HfZrTiNi3Sn3 (Cm)

This crystal was built from HfZr2Ni3Sn3 (Imm2; itself made from ZrNiSn by substitution) by replacing 50% of the Zr by Ti in an ordered pattern.

Method
Structure relaxed by PBE in the program VASP. Also run on that structure: the hybrid PBE0 (VASP) and r2SCAN+rVV10 (VASP). Relaxed separately: the machine-learned potential SevenNet-0.

Computing times, on virtual CPUs of a shared server
Method | k-points | One run
PBE (VASP) | 6×6×6 | 2.8 min on 4 CPUs
r2SCAN+rVV10 (VASP) | 6×6×6 | 7.5 min on 12 CPUs
PBE0 (VASP) | 3×3×3 | 20 min on 16 CPUs
SevenNet-0 | n/a | under 1 s on 1 CPU
One run is the wall time to compute the 9-atom cell from scratch, at fixed geometry with those k-points, plus any analysis of its bands, orbitals and charges, which differs between methods.

The PBE0 k-mesh misses a band edge, which was reached by a step of 0.17 eV along the PBE bands. The properties listed below are for a state with no moment on Ni.

Properties
Property | Method and value
Band gap (eV) | PBE gives 0.42, PBE0 gives 1.26, r2SCAN+rVV10 gives 0.50
Formation energy (eV/atom) | PBE gives −0.610, SevenNet-0 gives −0.602
Volume per atom (Å³) | PBE gives 18.69, SevenNet-0 gives 18.72
Bulk modulus (GPa) | SevenNet-0 gives 121
Harmonic-mean hole mass (m_e) | PBE gives 0.70

In PBE the gap is indirect.

Stability
At 0 K, SevenNet-0 finds no imaginary vibration in a supercell of 36 atoms. Its PBE energy of mixing from HfZr2Ni3Sn3 and HfTi2Ni3Sn3 in the Imm2 structure is +5 meV/atom.

Structure
The crystal is monoclinic (Cm). Its primitive cell in POSCAR format:
HfZrTiNi3Sn3
1.0
-4.2955 0 0
0 0.0006 -6.0809
2.1478 -6.4408 -3.0399
Ni Ti Zr Sn Hf
3 1 1 3 1
Direct
0.503 0.7452 0.0059
0.166 0.0892 0.332
0.8309 0.4142 0.6618
0.6669 0.3347 0.3338
0.3341 0.6649 0.6683
0.0034 0.4962 0.0068
0.6662 0.8373 0.3325
0.3304 0.1678 0.6608
0.999 0.0006 0.9981